Computed properties of W4Cu3 (P6/mmm)

This crystal was built from Nb4Cu3 (P6/mmm) by replacing Nb by W.

We optimised the atoms and lattice with plane-wave r2SCAN in our DFT code, keeping the symmetry. We then ran the hybrid HSE06 (our DFT code) on the result. For comparison we relaxed it with PBEsol (our DFT code) and the machine-learned potential PET-MAD-S 1.6.

Computing times, on virtual CPUs of a shared AMD EPYC server
Method | k-points | One run
r2SCAN (our DFT code) | 9×9×8 | 44 s on 1 CPU
r2SCAN (VASP) | 9×9×8 | not given
PBEsol (our DFT code) | 9×9×8 | 32 s on 1 CPU
LAK (VASP) | 9×9×8 | not given
TASK (VASP) | 9×9×8 | not given
HSE06 (our DFT code) | 7×7×7 | 38 s on 6 CPUs
PET-MAD-S 1.6 | n/a | under 1 s on 1 CPU
One run is the wall time to compute the 7-atom cell from scratch, at fixed geometry with those k-points, plus any analysis of its bands, orbitals and charges, which differs between methods.

A machine-learned potential finds that this structure, once disturbed, distorts and gains at least 25 meV per atom. HSE06 tends to make a metal's bands too wide and its moments too large, so a GGA is often nearer to measurement. The density of states is a broadened average over interpolated bands, and can be 20% or more from the value at the Fermi level itself. A review of the runs doubts the density of states from HSE06 (our DFT code), as the k-mesh, or the interpolation on it, may be too coarse.

data_W4Cu3
_symmetry_space_group_name_H-M 'P6/mmm'
_symmetry_Int_Tables_number 191
_cell_length_a 4.778
_cell_length_b 4.778
_cell_length_c 4.91
_cell_angle_alpha 90
_cell_angle_beta 90
_cell_angle_gamma 120
loop_
_atom_site_label
_atom_site_fract_x
_atom_site_fract_y
_atom_site_fract_z
Cu1 0 0.5 0.5
W1 0.3333 0.6667 0
W2 0 0 0.2418

Property | Method and value
Formation energy (eV/atom) | r2SCAN gives 0.323, PBEsol gives 0.286, PET-MAD-S 1.6 gives 0.319
Volume per atom (Å³) | r2SCAN gives 13.87, PBEsol gives 13.70, PET-MAD-S 1.6 gives 13.94
Bulk modulus (GPa) | PBEsol gives 270, PET-MAD-S 1.6 gives 226
Density of states at E_F (states/eV per atom) | r2SCAN gives 0.79, HSE06 gives 0.66, PBEsol gives 0.82
Shear modulus (GPa) | PBEsol gives 66, PET-MAD-S 1.6 gives 82
Debye temperature from elasticity (K) | PBEsol gives 285, PET-MAD-S 1.6 gives 317

It has no band gap in r2SCAN, and the states at the Fermi level are mainly W d. It has none in HSE06 either.

At 0 K, PET-MAD-S 1.6 finds it unstable, with imaginary vibration at the zone centre (down to 26i cm⁻¹). In r2SCAN it is unstable against its elements.